Relaxed structures: Sr2Cu2MgO2Se2

Hydrostatic pressure was applied to Sr2Cu2MgO2Se2. The atoms and the lattice relaxed at each pressure.

Sr2Cu2MgO2Se2 (I4/mmm), relaxed in HSE06 (VASP):
{"group": "I4/mmm", "cell": {"a": 4.068, "c": 18.399}, "sites": [["Cu", "4d", 0, 0.5, 0.25], ["Mg", "2a", 0, 0, 0], ["O", "4c", 0, 0.5, 0], ["Se", "4e", 0, 0, 0.1688], ["Sr", "4e", 0, 0, 0.4127]]}

Sr2Cu2MgO2Se2 (I4/mmm), at 4 GPa, relaxed in HSE06 (VASP):
{"group": "I4/mmm", "cell": {"a": 4.024, "c": 17.909}, "sites": [["Cu", "4d", 0, 0.5, 0.25], ["Mg", "2a", 0, 0, 0], ["O", "4c", 0, 0.5, 0], ["Se", "4e", 0, 0, 0.1678], ["Sr", "4e", 0, 0, 0.4115]]}

Sr2Cu2MgO2Se2 (I4/mmm), at 4 GPa, relaxed in PBEsol (VASP):
{"group": "I4/mmm", "cell": {"a": 4.001, "c": 17.563}, "sites": [["Cu", "4d", 0, 0.5, 0.25], ["Mg", "2a", 0, 0, 0], ["O", "4c", 0, 0.5, 0], ["Se", "4e", 0, 0, 0.1683], ["Sr", "4e", 0, 0, 0.41]]}

Sr2Cu2MgO2Se2 (I4/mmm), at 4 GPa, relaxed in r2SCAN (VASP):
{"group": "I4/mmm", "cell": {"a": 4.019, "c": 17.849}, "sites": [["Cu", "4d", 0, 0.5, 0.25], ["Mg", "2a", 0, 0, 0], ["O", "4c", 0, 0.5, 0], ["Se", "4e", 0, 0, 0.1685], ["Sr", "4e", 0, 0, 0.4109]]}

Sr2Cu2MgO2Se2 (I4/mmm), at 8 GPa, relaxed in HSE06 (VASP):
{"group": "I4/mmm", "cell": {"a": 3.987, "c": 17.527}, "sites": [["Cu", "4d", 0, 0.5, 0.25], ["Mg", "2a", 0, 0, 0], ["O", "4c", 0, 0.5, 0], ["Se", "4e", 0, 0, 0.1671], ["Sr", "4e", 0, 0, 0.4106]]}

Sr2Cu2MgO2Se2 (I4/mmm), at 8 GPa, relaxed in PBEsol (VASP):
{"group": "I4/mmm", "cell": {"a": 3.966, "c": 17.205}, "sites": [["Cu", "4d", 0, 0.5, 0.25], ["Mg", "2a", 0, 0, 0], ["O", "4c", 0, 0.5, 0], ["Se", "4e", 0, 0, 0.1674], ["Sr", "4e", 0, 0, 0.4092]]}

Sr2Cu2MgO2Se2 (I4/mmm), at 8 GPa, relaxed in r2SCAN (VASP):
{"group": "I4/mmm", "cell": {"a": 3.984, "c": 17.48}, "sites": [["Cu", "4d", 0, 0.5, 0.25], ["Mg", "2a", 0, 0, 0], ["O", "4c", 0, 0.5, 0], ["Se", "4e", 0, 0, 0.1677], ["Sr", "4e", 0, 0, 0.41]]}

Sr2Cu2MgO2Se2 (I4/mmm), at 16 GPa, relaxed in HSE06 (VASP):
{"group": "I4/mmm", "cell": {"a": 3.928, "c": 16.919}, "sites": [["Cu", "4d", 0, 0.5, 0.25], ["Mg", "2a", 0, 0, 0], ["O", "4c", 0, 0.5, 0], ["Se", "4e", 0, 0, 0.1659], ["Sr", "4e", 0, 0, 0.409]]}

Sr2Cu2MgO2Se2 (I4/mmm), at 16 GPa, relaxed in PBEsol (VASP):
{"group": "I4/mmm", "cell": {"a": 3.908, "c": 16.66}, "sites": [["Cu", "4d", 0, 0.5, 0.25], ["Mg", "2a", 0, 0, 0], ["O", "4c", 0, 0.5, 0], ["Se", "4e", 0, 0, 0.1661], ["Sr", "4e", 0, 0, 0.4078]]}

Sr2Cu2MgO2Se2 (I4/mmm), at 16 GPa, relaxed in r2SCAN (VASP):
{"group": "I4/mmm", "cell": {"a": 3.926, "c": 16.9}, "sites": [["Cu", "4d", 0, 0.5, 0.25], ["Mg", "2a", 0, 0, 0], ["O", "4c", 0, 0.5, 0], ["Se", "4e", 0, 0, 0.1665], ["Sr", "4e", 0, 0, 0.4086]]}
